Crystal record: MnFeGe (Pmmn)

The starting structure is a calculated one from the Alexandria database (agm003598558).

How was it computed?
We optimised the atoms and lattice with plane-wave r2SCAN in our DFT code, keeping the symmetry. We then ran the hybrid HSE06 (our DFT code) on the result. For comparison we relaxed it with PBEsol (our DFT code).

Computing times, on virtual CPUs of a shared AMD EPYC server
Method | k-points | One run
r2SCAN (our DFT code) | 12×10×6 | 75 s on 2 CPUs
r2SCAN (VASP) | 12×10×6 | not given
PBEsol (our DFT code) | 12×10×6 | 1.7 min on 1 CPU
mBEEF (VASP) | 12×10×6 | not given
r2SCAN (our DFT code, second run) | 12×10×6 | 1.8 min on 1 CPU
HSE06 (our DFT code) | 11×10×6 | 2.6 min on 12 CPUs
HSE12s (our DFT code) | 11×10×6 | 2.9 min on 12 CPUs
PBEsol+DMFT (w2dynamics) | 12×10×6 | not given
One run is the wall time to compute the 6-atom cell from scratch, at fixed geometry with those k-points, plus any analysis of its bands, orbitals and charges, which differs between methods. DMFT's k-points and times are for primitive cells, which can have fewer atoms, and one run covers its bands and all the iterations of its loop.

r2SCAN tends to overstate a metal's moments. The formation energy's elemental references include antiferromagnetic fcc Mn. HSE06 tends to make a metal's bands too wide and its moments too large, so a GGA is often nearer to measurement. The density of states is a broadened average over interpolated bands, and can be 20% or more from the value at the Fermi level itself. Bulk MnFeGe was computed with parallel spins. At its relaxed geometry under PBEsol, the lower of two antiparallel starts ends about 65 meV per magnetic atom higher, and no other order was tried. That test may not hold for r2SCAN, which finds much larger moments.

Where are the atoms?
The crystal is orthorhombic (Pmmn). Its primitive cell in fractional coordinates:
a, b, c = 3.143, 3.878, 6.581 Å; α, β, γ = 90°, 90°, 90°
Mn 0 0 0.1428
Mn 0.5 0.5 0.8572
Fe 0 0.5 0.5181
Fe 0.5 0 0.4819
Ge 0 0 0.7653
Ge 0.5 0.5 0.2347

What does the calculation predict?
Property | Method and value
Formation energy (eV/atom) | r2SCAN gives −0.157, PBEsol gives −0.131
Spin moment per atom (μB) | r2SCAN gives 1.83, HSE06 gives 2.07, PBEsol gives 1.58
Volume per atom (Å³) | r2SCAN gives 13.37, PBEsol gives 12.61
Bulk modulus (GPa) | PBEsol gives 161
Density of states at E_F (states/eV per atom) | r2SCAN gives 0.46, HSE06 gives 0.39, PBEsol gives 0.59
Shear modulus (GPa) | PBEsol gives 54

It has no band gap in r2SCAN, and the states at the Fermi level are mainly Mn d and Fe d. It has none in HSE06 or HSE12s either. Dynamical mean-field theory (PBEsol+DMFT in w2dynamics; U = 6.6 eV and J = 0.82 eV on Fe d; U = 6 eV and J = 0.76 eV on Mn d) describes the paramagnet at 600 K. Such results depend on U and J. The paramagnet is a bad metal, in which d electrons of Mn and Fe scatter too strongly to form quasiparticles, so it has no mass enhancement. It has unscreened d moments of up to 3.0 μB.

What is known of its stability?
At 0 K, PBEsol finds no imaginary vibration at the zone centre, though the machine-learned potential SevenNet-l3i5 finds it unstable against strain.